TiV2 (I4/mmm)

The starting structure is a calculated one from the Alexandria database (agm001850182).

r2SCAN: meta-GGA DFT, gave the structure
HSE06: hybrid DFT, relaxed for itself

Computing times, on virtual CPUs of a shared Intel Xeon server
Method | k-points | One run
r2SCAN | 13×13×13 | 43 s on 1 CPU
r2SCAN+SOC | 13×13×13 | 70 s on 1 CPU
HSE06 | 11×11×11 | 45 s on 4 CPUs
PBEsol+DMFT (w2dynamics) | 20×20×20 | not given
One run is the wall time to compute the 3-atom cell from scratch, at fixed geometry with those k-points, plus any analysis of its bands, orbitals and charges, which differs between methods. DMFT's k-points and times are for primitive cells, which can have fewer atoms, and one run covers its bands and all the iterations of its loop.

The plasma energy is the unscreened one, from the bands' slopes on the Fermi surface, which was sampled on a fine grid of its own, and not on the k-mesh. It is not the plasmon's energy, which is shifted by transitions between bands. Among metals that have been measured, Drude fits to optical data mostly come within 10% of such values for simple and noble metals. They are up to about 40% lower for transition metals and their compounds, and lower still for strongly correlated ones. The mean over directions is a root mean square. The product ρλ of resistivity and mean free path follows from the Fermi surface alone, which was sampled on a fine grid of its own, and not on the k-mesh. It assumes one mean free path λ for all electrons, and gives neither ρ nor λ by itself. The smaller it is, the less resistivity a thin film's or wire's surfaces add. As a guide to real films it is rough: among metals that have been measured, fits to resistivity against thickness match it for some, and are larger for most, at times tenfold. The mean over directions is a harmonic one, and can be far from the value in any one direction: here the values in the basal plane and along c differ by a factor of up to 1.8. HSE06 tends to make a metal's bands too wide and its moments too large, so a GGA is often nearer to measurement.

Method | Formation energy (eV/atom) | Volume per atom (Å³) | Drude plasma energy (mean over directions), in eV | Resistivity times mean free path, ρλ (mean over directions), in 10⁻¹⁶ Ω m²
r2SCAN | 0.042 | 14.60 | 5.08 | 6.41
HSE06 | 0.033 | 14.54 | n/a | n/a

It has no band gap in r2SCAN, and the states at the Fermi level are mainly V d and Ti d. It has none in HSE06 either. Dynamical mean-field theory (PBEsol+DMFT in w2dynamics; U = 3.7 eV and J = 0.57 eV on Ti d; U = 4.9 eV and J = 0.64 eV on V d) describes the paramagnet at 600 K. Such results depend on U and J. The paramagnet is a Fermi liquid. It has a mass enhancement of 1.3 and no large unscreened d moment.

At 0 K, r2SCAN finds no imaginary vibration in a supercell of 192 atoms, though the machine-learned potential PET-MAD-S 1.6 finds almost no stiffness against one strain. In r2SCAN it is unstable against its elements.

The crystal is tetragonal (I4/mmm). Its primitive cell in extended XYZ format, in Å:
3
Lattice="0 -3.0692 0 -3.0692 0 0 1.5346 -1.5346 -4.6491" pbc="T T T"
Ti 0 0 0
V -1.535 -1.535 -1.715
V 0 -3.069 -2.934